Relaxed structures: CaCoPdGe2

Films of CaCoPdGe2 with (100) faces were cut to different thicknesses. Each has the bulk's composition, and bare surfaces. The in-plane lattice was held at the bulk's, and all atoms relaxed.

CaCoPdGe2 (I-4m2), spin-polarized, relaxed in PBEsol:
{"group": "I-4m2", "cell": {"a": 4.073, "c": 10.282}, "sites": [["Ca", "2a", 0, 0, 0], ["Co", "2d", 0, 0.5, 0.75], ["Ge", "4e", 0, 0, 0.3753], ["Pd", "2c", 0, 0.5, 0.25]]}

The (100) surface of CaCoPdGe2 (I-4m2), 4.1 Å film, spin-polarized, relaxed in PBEsol:
10
Lattice="4.0723 0 0 0 10.2826 0 0 0 15.0363" pbc="T T F"
Ge 2.036 1.179 6.087
Pd 0 2.458 6.306
Ge 2.036 8.814 6.528
Ca 2.036 5.362 6.751
Co 0 7.893 7.174
Co 2.036 2.752 7.862
Ca 0 0.221 8.285
Ge 0 3.672 8.509
Pd 2.036 7.6 8.73
Ge 0 6.32 8.949

The (100) surface of CaCoPdGe2 (I-4m2), 6.1 Å film, spin-polarized, relaxed in PBEsol:
15
Lattice="4.0723 0 0 0 10.2826 0 0 0 17.0726" pbc="T T F"
Ge 2.036 8.823 6.255
Ge 2.036 1.213 6.538
Ca 2.036 5.283 6.522
Pd 0 2.465 6.683
Co 0 7.853 6.735
Co 2.036 2.628 8.536
Ge 0 3.947 8.536
Ge 0 6.456 8.536
Pd 2.036 7.758 8.536
Ca 0 10.197 8.536
Co 0 7.853 10.338
Pd 0 2.465 10.389
Ge 2.036 1.213 10.534
Ca 2.036 5.283 10.55
Ge 2.036 8.823 10.818

The (100) surface of CaCoPdGe2 (I-4m2), 8.1 Å film, spin-polarized, relaxed in PBEsol:
20
Lattice="4.0723 0 0 0 10.2826 0 0 0 19.1089" pbc="T T F"
Ge 2.036 1.156 6.415
Ge 2.036 8.712 6.379
Pd 0 2.407 6.542
Ca 2.036 5.484 6.594
Co 0 7.798 6.955
Co 2.036 2.644 8.357
Ge 0 3.939 8.373
Ca 0 10.213 8.394
Pd 2.036 7.752 8.737
Ge 0 6.448 8.823
Ge 2.036 1.307 10.286
Pd 0 2.611 10.372
Ca 2.036 5.072 10.715
Ge 2.036 9.08 10.736
Co 0 7.785 10.752
Co 2.036 2.656 12.153
Ca 0 0.343 12.515
Pd 2.036 7.549 12.567
Ge 0 3.571 12.73
Ge 0 6.298 12.694
